Relaxed structures: Sr2HfTiO6

In Sr2HfTiO6, one Ti atom in 4 was replaced by Ni or Ga. All runs used one cell of 40 atoms, in which the atoms and the lattice relaxed.

Ni substituting for Ti in Sr2HfTiO6 (I4/m), 1 in 4, relaxed in PBEsol (VASP):
{"group": "I4/m", "cell": {"a": 7.887, "c": 15.978}, "sites": [["Hf", "4c", 0, 0.5, 0], ["Hf", "4e", 0, 0, 0.2489], ["Ni", "2a", 0, 0, 0], ["O", "4e", 0, 0, 0.1189], ["O", "4e", 0, 0, 0.3767], ["O", "8g", 0, 0.5, 0.1278], ["O", "8h", 0.0308, 0.2395, 0], ["O", "8h", 0.0312, 0.2436, 0.5], ["O", "16i", 0.0446, 0.7437, 0.2493], ["Sr", "16i", 0.2475, 0.7519, 0.1236], ["Ti", "2b", 0, 0, 0.5], ["Ti", "4d", 0, 0.5, 0.25]]}

Ga substituting for Ti in Sr2HfTiO6 (I4/m), 1 in 4, spin-polarized, relaxed in PBEsol (VASP):
{"group": "I4/m", "cell": {"a": 7.94, "c": 16.058}, "sites": [["Ga", "2a", 0, 0, 0], ["Hf", "4c", 0, 0.5, 0], ["Hf", "4e", 0, 0, 0.2501], ["O", "4e", 0, 0, 0.1241], ["O", "4e", 0, 0, 0.3785], ["O", "8g", 0, 0.5, 0.1284], ["O", "8h", 0.0352, 0.2465, 0], ["O", "8h", 0.0359, 0.2433, 0.5], ["O", "16i", 0.0416, 0.7434, 0.251], ["Sr", "16i", 0.247, 0.7522, 0.1234], ["Ti", "2b", 0, 0, 0.5], ["Ti", "4d", 0, 0.5, 0.25]]}
